Tetragonal YNb2Al4 from first principles

The starting structure is a calculated one, made by putting other elements into a structure from the Materials Project or the Crystallography Open Database and relaxing it with the learned potential PET-OMat.

Method
r2SCAN: meta-GGA DFT (our DFT code), gave the structure
PBEsol: plane-wave DFT (our DFT code), relaxed for itself

Computing times, on virtual CPUs of a shared AMD EPYC server
Method | k-points | One run
r2SCAN (our DFT code) | 8×8×8 | 30 s on 1 CPU
PBEsol (our DFT code) | 8×8×8 | 21 s on 1 CPU
mBEEF (VASP) | 8×8×8 | not given
TPSS (VASP) | 8×8×8 | not given
HSE06 (our DFT code) | 7×7×7 | 38 s on 4 CPUs
HSE12s (our DFT code) | 7×7×7 | 32 s on 4 CPUs
PBEsol+DMFT (w2dynamics) | 8×8×8 | not given
One run is the wall time to compute the 7-atom cell from scratch, at fixed geometry with those k-points, plus any analysis of its bands, orbitals and charges, which differs between methods. DMFT's k-points and times are for primitive cells, which can have fewer atoms, and one run covers its bands and all the iterations of its loop.

The resistivity is only the part that phonons cause in a perfect, ordered crystal, by the Boltzmann equation with harmonic phonons and no thermal expansion. In tests, half of 74 compounds measured 1.1 to 2 times r2SCAN's value, or 1.2 to 2.1 times PBEsol's, in part from their defects. A quarter measured more, carbides often several times as much, and a few about a third less than was computed. The mean over directions is the inverse of the mean conductivity, and is near a polycrystal's value.

Structure
The crystal is tetragonal (I4/mmm). Its primitive cell in fractional coordinates:
a, b, c = 5.586, 5.586, 5.586 Å; α, β, γ = 103.86°, 103.86°, 121.39°
Al 0.3059 0.3059 0.6119
Al 0.6941 0.6941 0.3881
Al 0.3059 0.6941 0
Al 0.6941 0.3059 0
Y 0 0 0
Nb 0.75 0.25 0.5
Nb 0.25 0.75 0.5

Stability
At 0 K, r2SCAN finds no imaginary vibration in a supercell of 56 atoms.

Properties
Property | Method and value
Formation energy (eV/atom) | r2SCAN gives −0.489, PBEsol gives −0.430
Volume per atom (Å³) | r2SCAN gives 18.53, PBEsol gives 18.19
Resistivity from phonons at 300 K (mean over directions), in μΩ cm | r2SCAN gives 25.5, PBEsol gives 31.6
Bulk modulus (GPa) | PBEsol gives 119

It has no band gap in r2SCAN, and the states at the Fermi level are mainly Nb d and Al p. It has none in HSE06 or HSE12s either. Dynamical mean-field theory (PBEsol+DMFT in w2dynamics; U = 3 eV and J = 0.48 eV on Nb d) describes the paramagnet at 600 K. Such results depend on U and J. The paramagnet is a Fermi liquid. It has a mass enhancement of 1.1 and no large unscreened d moment.